Mg3ZnF8 (Imm2)

Mg3ZnF8 was modelled from Mg3ZnF8 (Cmmm; itself made from MgF2 by substitution) by rearranging the Mg and Zn atoms into a pattern of space group Imm2.

Method
The geometry is from PBEsol (VASP, 520 eV cutoff) under symmetry constraints. Single-point runs followed with the hybrid HSE06 (VASP). Values from the machine-learned potential SevenNet-l3i5 follow a separate relaxation.

Computing times, on virtual CPUs of a shared server
Method | k-points | One run
PBEsol (VASP) | 4×4×4 | 3.9 min on 8 CPUs
HSE06 (VASP) | 2×2×2 | 5.3 min on 16 CPUs
SevenNet-l3i5 | n/a | 2.1 s on 1 CPU
One run is the wall time to compute the 24-atom cell from scratch, at fixed geometry with those k-points, plus any analysis of its bands, orbitals and charges, which differs between methods.

Properties
Property | PBEsol | HSE06 | SevenNet-l3i5
Band gap (eV) | 5.23 | 7.87 | n/a
Formation energy (eV/atom) | −3.251 | n/a | −3.268
Volume per atom (Å³) | 11.09 | n/a | 11.54
Bulk modulus (GPa) | n/a | n/a | 90

In PBEsol the gap is indirect; the valence edge is mainly F p and Zn d.

Stability
At 0 K, SevenNet-l3i5 finds no imaginary vibration at the zone centre.

Structure
data_Mg3ZnF8
_symmetry_space_group_name_H-M 'Imm2'
_symmetry_Int_Tables_number 44
_cell_length_a 6.576
_cell_length_b 6.576
_cell_length_c 12.308
_cell_angle_alpha 90
_cell_angle_beta 90
_cell_angle_gamma 90
loop_
_atom_site_label
_atom_site_fract_x
_atom_site_fract_y
_atom_site_fract_z
F1 0 0.3015 0.9967
F2 0 0.3069 0.5004
F3 0.1989 0 0.3715
F4 0.1967 0 0.8756
F5 0 0.3033 0.7499
F6 0 0.301 0.2531
F7 0.1962 0 0.1246
F8 0.1952 0 0.6282
Mg1 0.5 0 0.3741
Mg2 0 0.5 0.375
Mg3 0.5 0 0.1261
Zn1 0 0.5 0.1248
Mg4 0 0 0.7522
Mg5 0 0 0.2488
Mg6 0 0 0.0001
Zn2 0 0 0.4987